Crystal record: LiAuTe (P63mc)

LiAuTe was modelled from NaAuTe (P63mc) by replacing Na by Li.

Method
The geometry is from PBEsol (VASP, 520 eV cutoff) under symmetry constraints. Values from the hybrid HSE12s (VASP), the machine-learned potential PET-MAD-S 1.6 and mBEEF (VASP) follow a separate relaxation.

Computing times, on virtual CPUs of a shared Intel Xeon server
Method | k-points | One run
PBEsol (VASP) | 6×6×3 | 21 s on 1 CPU
mBEEF (VASP) | 6×6×3 | 1.7 min on 1 CPU
HSE12s (VASP) | 4×4×2 | 1.6 min on 8 CPUs
HSE06 (VASP) | 4×4×2 | 3.6 min on 8 CPUs
PET-MAD-S 1.6 | n/a | under 1 s on 1 CPU
One run is the wall time to compute the 6-atom cell from scratch, at fixed geometry with those k-points, plus any analysis of its bands, orbitals and charges, which differs between methods. Semilocal runs correct the energies, forces and stresses of HSE12s (VASP) and HSE06 (VASP) for a coarse k-mesh, and a single run's time leaves them out.

HSE12s is a refit of the screened hybrid HSE06, with more exact exchange of half the range. mBEEF is a meta-GGA that was fitted to molecules, solids and adsorption together.

Structure
data_LiAuTe
_symmetry_space_group_name_H-M 'P63mc'
_symmetry_Int_Tables_number 186
_cell_length_a 4.495
_cell_length_b 4.495
_cell_length_c 7.426
_cell_angle_alpha 90
_cell_angle_beta 90
_cell_angle_gamma 120
loop_
_atom_site_label
_atom_site_fract_x
_atom_site_fract_y
_atom_site_fract_z
Li1 0 0 0.0299
Te1 0.6667 0.3333 0.2868
Au1 0.3333 0.6667 0.1567

Properties
Property | PBEsol | HSE12s | PET-MAD-S 1.6 | mBEEF
Formation energy (eV/atom) | −0.511 | n/a | −0.572 | −0.653
Volume per atom (Å³) | 21.66 | 22.14 | 22.16 | 21.49
Bulk modulus (GPa) | 59 | n/a | 53 | n/a
Shear modulus (GPa) | 13 | n/a | 12 | n/a
Debye temperature from elasticity (K) | 152 | n/a | 144 | n/a
Highest TO phonon at Γ (cm⁻¹) | 237 | n/a | 219 | n/a

It has no band gap in PBEsol. It has none in HSE12s either. r2SCAN in the program VASP has no result, as its relaxation didn't settle in 14 steps.

Stability
At 0 K, PBEsol finds no imaginary vibration at the zone centre.